Relaxed structures: BaPtSn2Si

In BaPtSn2Si, every Ba atom was replaced by Ca, Sr, La or Eu. Each began in the structure of BaPtSn2Si, and the atoms and the lattice relaxed within its symmetry.

BaPtSn2Si (I4mm), relaxed in PBEsol (our DFT code):
{"group": "I4mm", "cell": {"a": 4.719, "c": 10.675}, "sites": [["Ba", "2a", 0, 0, 0.001], ["Pt", "2a", 0, 0, 0.6357], ["Si", "2a", 0, 0, 0.4161], ["Sn", "4b", 0, 0.5, 0.2592]]}

BaPtSn2Si (I4mm), relaxed in LDA+U (VASP):
{"group": "I4mm", "cell": {"a": 4.689, "c": 10.587}, "sites": [["Ba", "2a", 0, 0, 0.001], ["Pt", "2a", 0, 0, 0.6361], ["Si", "2a", 0, 0, 0.4156], ["Sn", "4b", 0, 0.5, 0.2593]]}

BaPtSn2Si (I4mm), relaxed in MS1 (VASP):
{"group": "I4mm", "cell": {"a": 4.739, "c": 10.739}, "sites": [["Ba", "2a", 0, 0, 0.0006], ["Pt", "2a", 0, 0, 0.637], ["Si", "2a", 0, 0, 0.417], ["Sn", "4b", 0, 0.5, 0.2583]]}

BaPtSn2Si (I4mm), relaxed in HISS (our DFT code):
{"group": "I4mm", "cell": {"a": 4.717, "c": 10.736}, "sites": [["Ba", "2a", 0, 0, 0.0002], ["Pt", "2a", 0, 0, 0.6363], ["Si", "2a", 0, 0, 0.4173], ["Sn", "4b", 0, 0.5, 0.2587]]}

CaPtSn2Si (I4mm), relaxed in LDA+U (VASP):
{"group": "I4mm", "cell": {"a": 4.537, "c": 10.577}, "sites": [["Ca", "2a", 0, 0, 0.0043], ["Pt", "2a", 0, 0, 0.6298], ["Si", "2a", 0, 0, 0.4151], ["Sn", "4b", 0, 0.5, 0.261]]}

CaPtSn2Si (I4mm), relaxed in r2SCAN (our DFT code):
{"group": "I4mm", "cell": {"a": 4.588, "c": 10.74}, "sites": [["Ca", "2a", 0, 0, 0.0047], ["Pt", "2a", 0, 0, 0.6293], ["Si", "2a", 0, 0, 0.4163], ["Sn", "4b", 0, 0.5, 0.2605]]}

CaPtSn2Si (I4mm), relaxed in MS1 (VASP):
{"group": "I4mm", "cell": {"a": 4.582, "c": 10.7}, "sites": [["Ca", "2a", 0, 0, 0.0054], ["Pt", "2a", 0, 0, 0.6302], ["Si", "2a", 0, 0, 0.4158], ["Sn", "4b", 0, 0.5, 0.2599]]}

CaPtSn2Si (I4mm), relaxed in HSE06 (our DFT code):
{"group": "I4mm", "cell": {"a": 4.556, "c": 10.845}, "sites": [["Ca", "2a", 0, 0, 0.0059], ["Pt", "2a", 0, 0, 0.6279], ["Si", "2a", 0, 0, 0.4171], ["Sn", "4b", 0, 0.5, 0.2602]]}

CaPtSn2Si (I4mm), relaxed in HISS (our DFT code):
{"group": "I4mm", "cell": {"a": 4.535, "c": 10.826}, "sites": [["Ca", "2a", 0, 0, 0.0064], ["Pt", "2a", 0, 0, 0.6276], ["Si", "2a", 0, 0, 0.4168], ["Sn", "4b", 0, 0.5, 0.2602]]}

SrPtSn2Si (I4mm), relaxed in LDA+U (VASP):
{"group": "I4mm", "cell": {"a": 4.61, "c": 10.564}, "sites": [["Pt", "2a", 0, 0, 0.6329], ["Si", "2a", 0, 0, 0.4152], ["Sn", "4b", 0, 0.5, 0.2603], ["Sr", "2a", 0, 0, 0.0025]]}

SrPtSn2Si (I4mm), relaxed in MS1 (VASP):
{"group": "I4mm", "cell": {"a": 4.659, "c": 10.703}, "sites": [["Pt", "2a", 0, 0, 0.6336], ["Si", "2a", 0, 0, 0.4164], ["Sn", "4b", 0, 0.5, 0.2592], ["Sr", "2a", 0, 0, 0.0027]]}

SrPtSn2Si (I4mm), relaxed in HSE06 (our DFT code):
{"group": "I4mm", "cell": {"a": 4.642, "c": 10.788}, "sites": [["Pt", "2a", 0, 0, 0.6322], ["Si", "2a", 0, 0, 0.4177], ["Sn", "4b", 0, 0.5, 0.2596], ["Sr", "2a", 0, 0, 0.0021]]}

SrPtSn2Si (I4mm), relaxed in HISS (our DFT code):
{"group": "I4mm", "cell": {"a": 4.622, "c": 10.749}, "sites": [["Pt", "2a", 0, 0, 0.6323], ["Si", "2a", 0, 0, 0.4174], ["Sn", "4b", 0, 0.5, 0.2597], ["Sr", "2a", 0, 0, 0.002]]}

LaPtSn2Si (I4mm), relaxed in LDA+U (VASP):
{"group": "I4mm", "cell": {"a": 4.629, "c": 10.273}, "sites": [["La", "2a", 0, 0, 0.9986], ["Pt", "2a", 0, 0, 0.6362], ["Si", "2a", 0, 0, 0.4127], ["Sn", "4b", 0, 0.5, 0.2618]]}

LaPtSn2Si (I4mm), relaxed in MS1 (VASP):
{"group": "I4mm", "cell": {"a": 4.664, "c": 10.392}, "sites": [["La", "2a", 0, 0, 0.9973], ["Pt", "2a", 0, 0, 0.6372], ["Si", "2a", 0, 0, 0.4141], ["Sn", "4b", 0, 0.5, 0.2613]]}

LaPtSn2Si (I4mm), relaxed in HISS (our DFT code):
{"group": "I4mm", "cell": {"a": 4.662, "c": 10.371}, "sites": [["La", "2a", 0, 0, 0.9968], ["Pt", "2a", 0, 0, 0.6371], ["Si", "2a", 0, 0, 0.4138], ["Sn", "4b", 0, 0.5, 0.2618]]}

EuPtSn2Si (I4mm), spin-polarized, relaxed in LDA+U (VASP):
{"group": "I4mm", "cell": {"a": 4.591, "c": 10.488}, "sites": [["Eu", "2a", 0, 0, 0.0005], ["Pt", "2a", 0, 0, 0.6336], ["Si", "2a", 0, 0, 0.4155], ["Sn", "4b", 0, 0.5, 0.2607]]}

EuPtSn2Si (I4mm), spin-polarized, relaxed in r2SCAN (our DFT code):
{"group": "I4mm", "cell": {"a": 4.646, "c": 10.603}, "sites": [["Eu", "2a", 0, 0, 0.9998], ["Pt", "2a", 0, 0, 0.6338], ["Si", "2a", 0, 0, 0.4165], ["Sn", "4b", 0, 0.5, 0.2606]]}

EuPtSn2Si (I4mm), spin-polarized, relaxed in HSE06 (our DFT code):
{"group": "I4mm", "cell": {"a": 4.63, "c": 10.707}, "sites": [["Eu", "2a", 0, 0, 0.9998], ["Pt", "2a", 0, 0, 0.6334], ["Si", "2a", 0, 0, 0.4181], ["Sn", "4b", 0, 0.5, 0.2599]]}

EuPtSn2Si (I4mm), spin-polarized, relaxed in HISS (our DFT code):
{"group": "I4mm", "cell": {"a": 4.611, "c": 10.668}, "sites": [["Eu", "2a", 0, 0, 0.9996], ["Pt", "2a", 0, 0, 0.6336], ["Si", "2a", 0, 0, 0.418], ["Sn", "4b", 0, 0.5, 0.26]]}

SrPtSn2Si (I4mm), held on the lattice of BaPtSn2Si, relaxed in PBEsol (our DFT code):
{"group": "I4mm", "cell": {"a": 4.719, "c": 10.675}, "sites": [["Pt", "2a", 0, 0, 0.6342], ["Si", "2a", 0, 0, 0.4163], ["Sn", "4b", 0, 0.5, 0.2594], ["Sr", "2a", 0, 0, 0.0019]]}

SrPtSn2Si (I4mm), held on the lattice of BaPtSn2Si, relaxed in LDA+U (VASP):
{"group": "I4mm", "cell": {"a": 4.689, "c": 10.587}, "sites": [["Pt", "2a", 0, 0, 0.6347], ["Si", "2a", 0, 0, 0.4159], ["Sn", "4b", 0, 0.5, 0.2594], ["Sr", "2a", 0, 0, 0.0017]]}

SrPtSn2Si (I4mm), held on the lattice of BaPtSn2Si, relaxed in r2SCAN (our DFT code):
{"group": "I4mm", "cell": {"a": 4.764, "c": 10.765}, "sites": [["Pt", "2a", 0, 0, 0.6345], ["Si", "2a", 0, 0, 0.4174], ["Sn", "4b", 0, 0.5, 0.2588], ["Sr", "2a", 0, 0, 0.0016]]}

SrPtSn2Si (I4mm), held on the lattice of BaPtSn2Si, relaxed in MS1 (VASP):
{"group": "I4mm", "cell": {"a": 4.739, "c": 10.738}, "sites": [["Pt", "2a", 0, 0, 0.6354], ["Si", "2a", 0, 0, 0.4173], ["Sn", "4b", 0, 0.5, 0.2583], ["Sr", "2a", 0, 0, 0.0019]]}

SrPtSn2Si (I4mm), held on the lattice of BaPtSn2Si, relaxed in HSE06 (our DFT code):
{"group": "I4mm", "cell": {"a": 4.735, "c": 10.778}, "sites": [["Pt", "2a", 0, 0, 0.6346], ["Si", "2a", 0, 0, 0.4184], ["Sn", "4b", 0, 0.5, 0.2587], ["Sr", "2a", 0, 0, 0.0009]]}

SrPtSn2Si (I4mm), held on the lattice of BaPtSn2Si, relaxed in HISS (our DFT code):
{"group": "I4mm", "cell": {"a": 4.716, "c": 10.739}, "sites": [["Pt", "2a", 0, 0, 0.6348], ["Si", "2a", 0, 0, 0.4183], ["Sn", "4b", 0, 0.5, 0.2587], ["Sr", "2a", 0, 0, 0.0006]]}
